ScZrRuRh (F-43m)

This crystal was modelled from ScZrRuIr (F-43m) by replacing Ir by Rh.

How was it computed?
We optimised the atoms and lattice with plane-wave r2SCAN in our DFT code, keeping the symmetry. We then ran RPA@r2SCAN (VASP) on the result. For comparison we relaxed it with the hybrid HSE06 (our DFT code) and PBEsol (VASP).

Computing times, on virtual CPUs of a shared AMD EPYC server
Method | k-points | One run
r2SCAN (our DFT code) | 10×10×10 | 28 s on 1 CPU
r2SCAN (VASP) | 10×10×10 | not given
PBEsol (VASP) | 10×10×10 | not given
r2SCAN+SOC (VASP) | 10×10×10 | not given
MS-B86bl (VASP) | 10×10×10 | not given
r2SCAN+rVV10 (our DFT code) | 10×10×10 | 17 s on 1 CPU
HSE06 (our DFT code) | 8×8×8 | 38 s on 4 CPUs
RPA@r2SCAN (VASP) | n/a | not given
One run is the wall time to compute the 4-atom cell from scratch, at fixed geometry with those k-points, plus any analysis of its bands, orbitals and charges, which differs between methods. The RPA's time for a cell covers about twenty starts of its program, on the primitive cell and several k-meshes, which count as one run.

The RPA's numerical error is about 5 meV per atom in a crystal with a clear gap and 15 in one without, or at times three times that, so it doesn't resolve smaller differences. The Fermi velocity is from interpolated bands, which at times puts it 10 to 20% too low. HSE06 tends to make a metal's bands too wide and its moments too large, so a GGA is often nearer to measurement. The density of states is a broadened average over interpolated bands, and can be 20% or more from the value at the Fermi level itself.

Where are the atoms?
The crystal is cubic (F-43m). Its primitive cell in fractional coordinates:
a, b, c = 4.576, 4.576, 4.576 Å; α, β, γ = 60°, 60°, 60°
Sc 0 0 0
Zr 0.5 0.5 0.5
Ru 0.75 0.75 0.75
Rh 0.25 0.25 0.25

What does the calculation predict?
Property | r2SCAN | HSE06 | PBEsol | RPA@r2SCAN
Formation energy (eV/atom) | −0.875 | −1.032 | −0.783 | −0.829
Volume per atom (Å³) | 16.94 | 16.82 | 16.54 | n/a
Bulk modulus (GPa) | n/a | 176 | n/a | n/a
Density of states at E_F (states/eV per atom) | 0.33 | 0.22 | 0.36 | n/a
Shear modulus (GPa) | n/a | 85 | n/a | n/a
Debye temperature from elasticity (K) | n/a | 413 | n/a | n/a
Highest phonon at Γ (cm⁻¹) | 253 | 260 | 255 | n/a
Mean Fermi velocity (10⁵ m/s) | 4.1 | 5.3 | 4.0 | n/a

It has no band gap in r2SCAN. It has none in HSE06 either. The machine-learned potential PET-OMat-S disagrees on the shear modulus, giving 63 GPa.

What is known of its stability?
At 0 K, r2SCAN finds no imaginary vibration at the zone centre.